Relaxed structures: La7YCo3

One point defect at a time was put into La7YCo3: La vacancy (site 2 of 3); O interstitial. The perfect cell has 33 atoms. Its lattice was held, and the atoms relaxed.

La7YCo3 (P3), relaxed in r2SCAN:
{"group": "P3", "cell": {"a": 7.915, "c": 6.543}, "sites": [["Co", "3d", 0.1675, 0.8321, 0.7663], ["La", "1a", 0, 0, 0.986], ["La", "3d", 0.0066, 0.5361, 0.0011], ["La", "3d", 0.3306, 0.131, 0.5311], ["Y", "1b", "1/3", "2/3", 0.5409]]}

A neutral La vacancy (site 2 of 3) in La7YCo3 (P3), 33-atom cell, relaxed in PBEsol:
32
Lattice="-3.8391 -6.6495 6.3404 7.6782 0 6.3404 -3.8391 6.6495 6.3404" pbc="T T T"
La -0.16 -2.223 3.302
Co 1.866 -1.053 4.789
Co -0.207 2.129 4.794
Co -1.915 -2.007 4.875
La -3.662 -0.622 6.333
La -0.021 -0.207 6.258
La 3.755 0.015 6.349
La -1.951 3.257 6.388
La -3.791 -6.461 6.5
Y 3.746 -2.241 9.439
La -1.977 1.044 9.523
La 0.051 -2.12 9.639
La 1.865 1.217 9.595
La -2.053 -5.358 9.657
Y 0.022 4.538 9.699
La 2.071 -5.52 9.753
Y -3.947 -2.153 9.825
La 5.531 0.856 9.795
La -5.775 1.502 10.048
Co 2.04 -1.146 11.106
Co 0.024 2.225 11.088
Co -1.887 -1.079 11.176
Co 2.036 5.765 11.154
Co -5.849 -0.967 11.344
Co 4.132 -3.823 11.606
La -1.984 3.217 12.53
La 1.967 3.413 12.609
La 2.018 -3.472 12.732
La -1.981 -3.235 12.678
La 0.175 0.032 12.67
La -3.864 -0.006 12.774
La 0.15 -2.139 15.943

A neutral La vacancy (site 2 of 3) in La7YCo3 (P3), 33-atom cell, relaxed in r2SCAN (doubtful: this method may have relaxed the cell to another structure than the given one):
32
Lattice="-3.9575 -6.8546 6.5433 7.915 0 6.5433 -3.9575 6.8546 6.5433" pbc="T T T"
La -0.218 -2.371 3.467
La 1.671 1.44 3.497
Co -2.087 -2.077 4.841
Co 1.831 -1.114 4.875
Co -0.114 2.223 5.06
La 0.01 -0.359 6.343
La 3.688 0.092 6.442
La -3.806 -0.795 6.459
La -3.947 -6.728 6.6
La -1.786 3.231 6.688
Y 3.884 -2.26 9.582
La -2.102 0.922 9.933
La 1.87 1.281 9.963
La 2.066 -5.731 10.109
La 0.28 -2.186 10.098
Y 0.001 4.716 10.071
La 5.72 0.877 10.168
Y -4.045 -2.184 10.333
La -6.058 1.607 10.369
Co 0.112 2.256 11.306
Co 2.16 -1.417 11.439
Co 2.023 6.012 11.501
Co -1.94 -1.026 11.626
Co 4.014 -3.836 11.818
Co -5.987 -0.967 11.81
La -1.889 3.244 12.808
La 2.095 3.617 12.899
La 0.242 0.084 13.004
La -1.938 -3.069 13.07
La 2.183 -3.715 13.219
La -4.142 0.055 13.202
La 0.295 -2.104 16.622

A neutral O interstitial in La7YCo3 (P3), 33-atom cell, relaxed in PBEsol:
34
Lattice="-3.8391 -6.6495 6.3404 7.6782 0 6.3404 -3.8391 6.6495 6.3404" pbc="T T T"
La -0.057 -2.048 3.375
La -1.786 1.551 3.458
La 1.861 1.25 3.562
Co -1.924 -0.868 4.767
Co 1.883 -0.852 5.007
Co 0.035 2.936 5.081
La -1.947 -3.352 6.283
La -3.762 0.035 6.355
La -0.086 0.105 6.415
La -3.746 6.601 6.396
La 1.904 -3.405 6.483
La 3.96 -0.039 6.593
La 1.855 3.085 6.688
La -2.026 3.335 6.706
Y -3.774 -2.128 9.285
La 1.881 -5.497 9.682
La -5.655 0.934 9.705
La 2.02 1.011 9.687
La -1.914 1.074 9.726
La -0.165 -2.183 9.777
Y 3.824 -2.206 9.76
La 3.882 4.436 9.792
Y -0.041 4.488 9.884
Co 4.02 -4.514 11.15
Co -5.608 -1.641 11.158
Co -2.091 -1.522 11.207
Co 1.905 -1.168 11.247
Co 0.016 2.164 11.186
Co 1.932 5.54 11.39
La 1.937 -3.326 12.727
La -3.755 -0.304 12.838
La -0.137 -0.03 12.779
La 1.858 3.231 12.788
O -2.054 1.08 13.705

A neutral O interstitial in La7YCo3 (P3), 33-atom cell, relaxed in r2SCAN (doubtful: this method may have relaxed the cell to another structure than the given one):
34
Lattice="-3.9575 -6.8546 6.5433 7.915 0 6.5433 -3.9575 6.8546 6.5433" pbc="T T T"
La -0.227 -2.083 3.495
La -1.755 1.715 3.575
La 1.953 1.085 3.794
Co -2.012 -0.89 4.817
Co 1.915 -0.88 5.242
Co 0.168 3.067 5.261
La -2.112 -3.551 6.377
La -3.75 0 6.455
La -0.137 0.022 6.554
La 1.927 -3.472 6.724
La 4.256 -0.057 6.76
La -2.163 3.662 6.751
La 1.75 3.093 6.895
Y -3.815 -2.198 9.624
La 2.043 -5.608 9.983
La -5.737 0.766 10.035
La 2.161 0.856 10.021
Y 3.91 -2.313 10.108
La -1.869 1.203 10.123
La -0.341 -2.262 10.221
La 3.82 4.56 10.167
Y -0.089 4.647 10.311
Co 4.205 -4.643 11.466
Co -5.7 -1.758 11.535
Co 0.033 2.23 11.507
Co -2.225 -1.467 11.64
Co 1.955 -1.243 11.622
Co 2.014 5.706 11.747
La -7.794 0.038 13.036
La 1.929 -3.265 13.083
La 1.821 3.216 13.125
La -0.172 0.042 13.154
La -3.77 -0.259 13.301
O -2.085 1.198 14.172
